Computed properties of BaPbUCoO6 (P4/nmm)

BaPbUCoO6 was built from Ba2UCuO6 (I4/m) by replacing Cu by Co, then replacing 50% of the Ba by Pb in an ordered pattern, then rearranging the Co and U atoms into a pattern of space group P4/nmm.

Method
The geometry is from PBEsol (VASP, 520 eV cutoff) under symmetry constraints. Values from PBEsol+U (our DFT code; an effective U of 3.3 eV on Co d and 4 eV on U f (orthogonalised atomic orbitals)) follow a separate relaxation.

Computing times, on virtual CPUs of a shared AMD EPYC server
Method | k-points | One run
PBEsol (VASP) | 5×5×4 | not given
PBEsol+U (our DFT code) | 5×5×4 | 78 s on 16 CPUs
r2SCAN (our DFT code) | 5×5×4 | 1.9 min on 2 CPUs
TM (VASP) | 5×5×4 | not given
HSE06 (our DFT code) | 5×5×4 | 6.8 min on 16 CPUs
One run is the wall time to compute the 20-atom cell from scratch, at fixed geometry with those k-points, plus any analysis of its bands, orbitals and charges, which differs between methods.

A machine-learned potential finds that this structure, once disturbed, distorts and gains at least 15 meV per atom. Spin-orbit coupling is left out of the properties listed below, though the crystal holds Pb. In compounds of U, Np and Pu the orbital moment opposes the spin and is usually the larger, so a spin moment doesn't compare with a measured moment. A false metallic state tends to favour parallel spins. Real UO2, for one, is an antiferromagnet, and NpO2 and PuO2 have no ordered moment. Spin-orbit coupling is strong in a 5f shell, and a method leaves it out unless its name or settings say otherwise. Spin-orbit coupling splits 5f bands by about 1 eV, so the gaps, masses and densities of states of a method without it are rough. PBEsol: Without a Hubbard U, the 5f levels lie too near the Fermi level, and PBEsol's volumes for magnetic 5f compounds are typically 4 to 5% below the measured ones. PBEsol+U: A partly filled 5f shell can settle in one of several states, which need not be the lowest, nor the same in every cell. Bulk BaPbUCoO6 (P4/nmm order) was computed with parallel spins. At its relaxed geometry under PBEsol, one antiparallel start ends about 35 meV per magnetic atom higher, and no other order was tried.

Structure
Tetragonal, P4/nmm (No. 129, origin choice 1), with a = 5.871 Å, c = 8.333 Å
O 4e (1/4, 1/4, 1/2), 4d (1/4, 1/4, 0), 4f (0, 0, 0.242)
Co 2b (0, 0, 1/2)
U 2a (0, 0, 0)
Pb 2c (0, 1/2, 0.327)
Ba 2c (1/2, 0, 0.279)

Properties
Method | Band gap (eV) | Formation energy (eV/atom) | Spin moment per atom (μB) | Volume per atom (Å³)
PBEsol | n/a | −2.255 | 0.29 | 14.36
PBEsol+U | 0.46 | n/a | 0.30 | 14.83

With 7×7×5 k-points in place of 5×5×4, PBEsol gives a spin moment per atom of 0.26 μB.

Stability
At 0 K, PBEsol in our DFT code finds it unstable, with imaginary vibration at the zone centre (down to 155i cm⁻¹). In PBEsol another ordering, of space group I-4m2, lies 37 meV/atom lower.